Crystal record: TiNbAlC (P63mc)

The starting structure is that of Nb2AlC (P6_3/mmc), with 1/2 of the Nb replaced by Ti in one ordered arrangement.

We optimised the atoms and lattice with plane-wave PBE, keeping the symmetry. For comparison we relaxed it with the machine-learned potential PET-MAD-S 1.6.

Computing times, on virtual CPUs of a shared Intel Xeon (Granite Rapids) server
Method | k-points | One run
PBE | 13×13×3 | 33 s on 1 CPU
r2SCAN | 13×13×3 | 42 s on 1 CPU
PET-MAD-S 1.6 | n/a | under 1 s on 1 CPU
One run is the wall time to compute the 8-atom cell from scratch, at fixed geometry with those k-points, plus any analysis of its bands, orbitals and charges, which differs between methods.

The density of states is a broadened average over interpolated bands, and can be 20% or more from the value at the Fermi level itself. The formation energy's elemental references include diamond-cubic C.

Formation energy (eV/atom): PBE gives −0.691, PET-MAD-S 1.6 gives −0.748
Volume per atom (Å³): PBE gives 14.28, PET-MAD-S 1.6 gives 14.11
Bulk modulus (GPa): PBE gives 159, PET-MAD-S 1.6 gives 155
Density of states at E_F (states/eV per atom): PBE gives 0.35
Shear modulus (GPa): PBE gives 115, PET-MAD-S 1.6 gives 117
Debye temperature from elasticity (K): PBE gives 636, PET-MAD-S 1.6 gives 641
Highest phonon at Γ (cm⁻¹): PBE gives 637, PET-MAD-S 1.6 gives 651

It has no band gap in PBE, and the states at the Fermi level are mainly Ti d and Nb d.

The measured bulk modulus is 183 GPa (Manoun et al., 2007; on samples of about this composition whose sites are disordered), while PBE gives 159 GPa.

At 0 K, PBE finds no imaginary vibration at the zone centre.

The crystal is hexagonal (P63mc). Its primitive cell in fractional coordinates:
a, b, c = 3.078, 3.078, 13.918 Å; α, β, γ = 90°, 90°, 120°
C 0 0 0.004
C 0 0 0.504
Al 0.3333 0.6667 0.7485
Al 0.6667 0.3333 0.2485
Ti 0.3333 0.6667 0.0856
Ti 0.6667 0.3333 0.5856
Nb 0.6667 0.3333 0.912
Nb 0.3333 0.6667 0.412